Relaxed structures: CrPS4

One point defect at a time was put into CrPS4: Cr vacancy; P-on-Cr antisite. The perfect cell has 36 atoms. Its lattice was held, and the atoms relaxed.

A neutral Cr vacancy in CrPS4 (C2/m), 36-atom cell, spin-polarized, relaxed in r2SCAN+rVV10:
35
Lattice="5.213 3.6343 6.1507 -5.6652 3.6343 6.1478 -0.2261 -7.2687 6.1492" pbc="T T T"
S 1.217 -1.91 4.284
S 1.249 1.912 4.281
S -1.34 -0.015 4.975
Cr -0.22 -5.392 6.146
Cr -0.229 -1.853 6.153
Cr -0.225 1.829 6.152
S 1.169 -3.607 7.02
S -4.287 0.009 7.062
P 2.957 -0.004 7.122
S 1.254 3.391 7.071
P -2.509 -3.573 7.185
P -2.413 3.635 7.177
S 0.886 -0.017 7.333
S -4.545 3.638 7.295
S 3.64 1.757 7.926
S -1.739 -5.279 7.991
S -1.662 -1.923 8.023
S -1.72 1.912 8.014
S 1.043 1.999 10.441
S 1.028 -2.002 10.482
S -4.367 -1.646 10.452
S 1.12 5.388 10.513
S 3.867 -3.636 11.131
S -1.598 0.039 11.14
P 1.741 -3.642 11.266
P -3.611 0.062 11.259
P 1.803 3.638 11.331
S -1.925 -3.876 11.375
S 3.591 0.024 11.427
S -1.836 3.645 11.385
Cr -0.458 1.824 12.3
Cr -0.451 5.475 12.294
S 0.696 0.042 13.475
S -1.936 -1.994 14.114
S -1.945 1.999 14.163

A neutral Cr vacancy in CrPS4 (C2/m), 36-atom cell, spin-polarized, relaxed in rVV10:
35
Lattice="5.2651 3.6675 6.1171 -5.7201 3.6675 6.1127 -0.2275 -7.3349 6.1149" pbc="T T T"
S 1.23 -1.92 4.245
S 1.238 1.951 4.247
S -1.329 -0.005 4.917
Cr -0.224 -5.455 6.106
Cr -0.228 -1.857 6.117
Cr -0.226 1.901 6.124
S 1.176 -3.64 6.992
S -4.327 0.003 7.025
P 2.98 -0.019 7.114
S 1.245 3.421 7.054
P -2.434 3.706 7.145
P -2.546 -3.608 7.158
S 0.874 -0.011 7.326
S -4.614 3.67 7.271
S 3.743 1.733 7.93
S -1.764 -5.345 7.951
S -1.674 -1.933 7.989
S -1.716 1.958 7.991
S 1.074 -1.979 10.378
S -4.402 -1.674 10.375
S 1.068 1.969 10.377
S 1.066 5.396 10.404
S -1.587 0.042 11.036
S 3.928 -3.672 11.05
P 1.75 -3.638 11.198
P -3.63 0.058 11.18
P 1.832 3.658 11.238
S -1.92 -3.911 11.296
S 3.637 0.027 11.348
S -1.856 3.666 11.318
Cr -0.46 1.808 12.232
Cr -0.456 5.522 12.222
S 0.68 0.043 13.438
S -1.994 -1.971 14.091
S -1.964 1.969 14.094

A neutral P-on-Cr antisite in CrPS4 (C2/m), 36-atom cell, spin-polarized, relaxed in r2SCAN+rVV10:
36
Lattice="5.213 3.6343 6.1507 -5.6652 3.6343 6.1478 -0.2261 -7.2687 6.1492" pbc="T T T"
S 1.256 -1.896 4.29
S 1.321 1.875 4.328
S -1.345 -0.002 4.974
Cr -0.224 -5.376 6.145
Cr -0.228 -1.835 6.146
Cr -0.227 1.819 6.148
S 1.167 -3.61 7.017
S 1.159 3.605 7.042
S -4.297 0.001 7.051
P -2.468 -3.587 7.197
P 2.977 0.006 7.156
P -2.479 3.598 7.194
S 0.89 -0.002 7.326
S -4.554 3.648 7.313
S -1.724 -5.287 8.006
S -1.717 -1.891 7.997
S 3.666 1.718 7.974
S -1.772 1.88 7.968
S 1.047 -2.023 10.395
S -4.383 -1.655 10.439
S 1.066 1.955 10.461
S 1.098 5.355 10.482
S 3.877 -3.626 11.127
S -1.598 0.064 11.069
P -3.649 0.048 11.246
P 1.804 -3.675 11.251
P 1.781 3.641 11.301
S -1.835 -3.661 11.402
S 3.591 0.021 11.427
S -1.821 3.633 11.404
P -0.449 -1.996 12.295
Cr -0.453 1.844 12.305
Cr -0.452 5.421 12.301
S 0.695 0.059 13.535
S -1.98 1.951 14.143
S -1.949 -2.021 14.203

A neutral P-on-Cr antisite in CrPS4 (C2/m), 36-atom cell, spin-polarized, relaxed in rVV10:
36
Lattice="5.2651 3.6675 6.1171 -5.7201 3.6675 6.1127 -0.2275 -7.3349 6.1149" pbc="T T T"
S 1.268 -1.906 4.246
S 1.328 1.887 4.281
S -1.332 -0.003 4.915
Cr -0.225 -5.429 6.111
Cr -0.23 -1.847 6.113
Cr -0.229 1.829 6.115
S 1.175 -3.642 6.994
S -4.339 0.005 7.023
S 1.18 3.62 7.019
P 2.993 0.005 7.135
P -2.506 -3.618 7.174
P -2.519 3.632 7.17
S 0.874 -0.004 7.318
S -4.625 3.679 7.297
S -1.785 1.894 7.948
S -1.745 -5.345 7.979
S -1.73 -1.903 7.976
S 3.711 1.736 7.956
S 1.079 -2.034 10.302
S -4.42 -1.677 10.363
S 1.078 1.961 10.382
S 1.102 5.404 10.394
S 3.944 -3.661 11.036
S -1.589 0.083 10.969
P 1.838 -3.709 11.17
P -3.669 0.052 11.168
P 1.815 3.673 11.218
S -1.859 -3.712 11.321
S -1.837 3.67 11.327
S 3.633 0.023 11.35
P -0.452 -2.004 12.226
Cr -0.456 1.862 12.236
Cr -0.455 5.474 12.23
S 0.681 0.077 13.5
S -1.995 1.959 14.085
S -1.988 -2.03 14.158
